Relaxed structures: LaCuP

In LaCuP, a fraction x of the P atoms was replaced by As. Every composition used one cell of 12 atoms with 4 of these sites, and the atoms and the lattice relaxed.

LaCuP (Cmcm), relaxed in r2SCAN (VASP):
{"group": "Cmcm", "cell": {"a": 4.021, "b": 6.965, "c": 8.562}, "sites": [["Cu", "4c", 0, 0.3334, 0.25], ["La", "4a", 0, 0, 0], ["P", "4c", 0, 0.3335, 0.75]]}

LaCuP (Cmcm), relaxed in PBEsol (Quantum ESPRESSO):
{"group": "Cmcm", "cell": {"a": 3.986, "b": 6.909, "c": 8.41}, "sites": [["Cu", "4c", 0, 0.3334, 0.25], ["La", "4a", 0, 0, 0], ["P", "4c", 0, 0.3335, 0.75]]}

La4Cu4AsP3 (Imm2), relaxed in PBEsol (Quantum ESPRESSO):
{"group": "Imm2", "cell": {"a": 4.02, "b": 16.842, "c": 6.973}, "sites": [["As", "2b", 0, 0.5, 0.6652], ["Cu", "2a", 0, 0, 0.3448], ["Cu", "2b", 0, 0.5, 0.3229], ["Cu", "4d", 0, 0.2505, 0.6664], ["La", "4d", 0, 0.126, 0.9977], ["La", "4d", 0, 0.3738, 0.0019], ["P", "2a", 0, 0, 0.6685], ["P", "4d", 0, 0.2498, 0.3333]]}

La2Cu2AsP (C2/m), relaxed in PBEsol (Quantum ESPRESSO):
{"group": "C2/m", "cell": {"a": 18.275, "b": 4.052, "c": 7.035, "beta": 112.62}, "sites": [["As", "4i", 0.1254, 0.5, 0.9599], ["Cu", "4i", 0.1243, 0.5, 0.3013], ["Cu", "4i", 0.1255, 0, 0.7804], ["La", "2a", 0, 0, 0], ["La", "2d", 0, 0.5, 0.5], ["La", "4i", 0.2498, 0, 0.2542], ["P", "4i", 0.1248, 0, 0.4563]]}

La4Cu4As3P (Imm2), relaxed in PBEsol (Quantum ESPRESSO):
{"group": "Imm2", "cell": {"a": 4.089, "b": 16.882, "c": 7.093}, "sites": [["As", "2a", 0, 0, 0.3345], ["As", "4d", 0, 0.2504, 0.6667], ["Cu", "2a", 0, 0, 0.6772], ["Cu", "2b", 0, 0.5, 0.6551], ["Cu", "4d", 0, 0.2493, 0.3336], ["La", "4d", 0, 0.1241, 0.9977], ["La", "4d", 0, 0.3762, 0.0027], ["P", "2b", 0, 0.5, 0.3318]]}

LaCuAs (Cmcm), relaxed in r2SCAN (VASP):
{"group": "Cmcm", "cell": {"a": 4.15, "b": 7.193, "c": 8.626}, "sites": [["As", "4c", 0, 0.3333, 0.75], ["Cu", "4c", 0, 0.3336, 0.25], ["La", "4a", 0, 0, 0]]}

LaCuAs (Cmcm), relaxed in PBEsol (Quantum ESPRESSO):
{"group": "Cmcm", "cell": {"a": 4.125, "b": 7.151, "c": 8.446}, "sites": [["As", "4c", 0, 0.3334, 0.75], ["Cu", "4c", 0, 0.3334, 0.25], ["La", "4a", 0, 0, 0]]}
